Computed properties of HfZr3N4 (Imm2)

The starting structure is that of ZrN (P6_3/mmc), with 1/4 of the Zr replaced by Hf in one ordered arrangement.

The geometry is from r2SCAN (our DFT code, 500 eV cutoff) under symmetry constraints. Values from PBEsol (our DFT code) and the machine-learned potential PET-OMat-S follow a separate relaxation.

Computing times, on virtual CPUs of a shared Intel Xeon (Granite Rapids) server
Method | k-points | One run
r2SCAN (our DFT code) | 11×11×11 | 74 s on 6 CPUs
r2SCAN (VASP) | 11×11×11 | not given
PBEsol (our DFT code) | 11×11×11 | 2.2 min on 2 CPUs
r2SCAN+rVV10 (VASP) | 11×11×11 | not given
PET-OMat-S | n/a | under 1 s on 1 CPU
One run is the wall time to compute the 8-atom cell from scratch, at fixed geometry with those k-points, plus any analysis of its bands, orbitals and charges, which differs between methods.

The density of states is a broadened average over interpolated bands, and can be 20% or more from the value at the Fermi level itself.

The crystal is orthorhombic (Imm2). Its primitive cell in extended XYZ format, in Å:
8
Lattice="-3.1758 0 0 0 0 -5.5017 1.5879 -5.4697 -2.7508" pbc="T T T"
N 0 -4.108 -5.522
N -1.588 -1.362 -2.771
N -1.588 -4.119 -2.731
N 0 -1.351 -5.482
Zr 0 0 -1.835
Zr 0 -2.74 -3.668
Zr -1.588 -2.73 -6.419
Hf -1.588 0 -4.583

Formation energy (eV/atom): r2SCAN gives −1.894, PBEsol gives −1.879, PET-OMat-S gives −1.771
Bulk modulus (GPa): PBEsol gives 268, PET-OMat-S gives 236
Density of states within 0.4 eV of E_F (states/eV per atom): r2SCAN gives 0.25, PBEsol gives 0.26
Shear modulus (GPa): PBEsol gives 163, PET-OMat-S gives 141

At 0 K, PBEsol finds no imaginary vibration at the zone centre.